Relaxed structures: SrLa2InN

In SrLa2InN, a fraction x of the Sr atoms was replaced by Ca. Every composition used one cell of 10 atoms with 2 of these sites, and the atoms and the lattice relaxed.

SrLa2InN (P4/mmm), relaxed in HISS (our DFT code):
{"group": "P4/mmm", "cell": {"a": 5.146, "c": 5.221}, "sites": [["In", "1c", 0.5, 0.5, 0], ["La", "2e", 0, 0.5, 0.5], ["N", "1b", 0, 0, 0.5], ["Sr", "1a", 0, 0, 0]]}

SrLa2InN (P4/mmm), relaxed in BLYP (SIESTA):
{"group": "P4/mmm", "cell": {"a": 5.226, "c": 5.378}, "sites": [["In", "1c", 0.5, 0.5, 0], ["La", "2e", 0, 0.5, 0.5], ["N", "1b", 0, 0, 0.5], ["Sr", "1a", 0, 0, 0]]}

SrCaLa4In2N2 (I4/mmm), relaxed in PBEsol (our DFT code):
{"group": "I4/mmm", "cell": {"a": 7.157, "c": 10.094}, "sites": [["Ca", "2a", 0, 0, 0], ["In", "4c", 0, 0.5, 0], ["La", "8f", 0.25, 0.25, 0.25], ["N", "4e", 0, 0, 0.2423], ["Sr", "2b", 0, 0, 0.5]]}

SrCaLa4In2N2 (I4/mmm), relaxed in HSE06 (our DFT code):
{"group": "I4/mmm", "cell": {"a": 7.264, "c": 10.191}, "sites": [["Ca", "2a", 0, 0, 0], ["In", "4c", 0, 0.5, 0], ["La", "8f", 0.25, 0.25, 0.25], ["N", "4e", 0, 0, 0.2434], ["Sr", "2b", 0, 0, 0.5]]}

SrCaLa4In2N2 (I4/mmm), relaxed in HISS (our DFT code):
{"group": "I4/mmm", "cell": {"a": 7.271, "c": 10.165}, "sites": [["Ca", "2a", 0, 0, 0], ["In", "4c", 0, 0.5, 0], ["La", "8f", 0.25, 0.25, 0.25], ["N", "4e", 0, 0, 0.2434], ["Sr", "2b", 0, 0, 0.5]]}

SrCaLa4In2N2 (I4/mmm), relaxed in BLYP (SIESTA):
{"group": "I4/mmm", "cell": {"a": 7.391, "c": 10.408}, "sites": [["Ca", "2a", 0, 0, 0], ["In", "4c", 0, 0.5, 0], ["La", "8f", 0.25, 0.25, 0.25], ["N", "4e", 0, 0, 0.2421], ["Sr", "2b", 0, 0, 0.5]]}

CaLa2InN (P4/mmm), relaxed in HISS (our DFT code):
{"group": "P4/mmm", "cell": {"a": 5.138, "c": 4.95}, "sites": [["Ca", "1a", 0, 0, 0], ["In", "1c", 0.5, 0.5, 0], ["La", "2e", 0, 0.5, 0.5], ["N", "1b", 0, 0, 0.5]]}
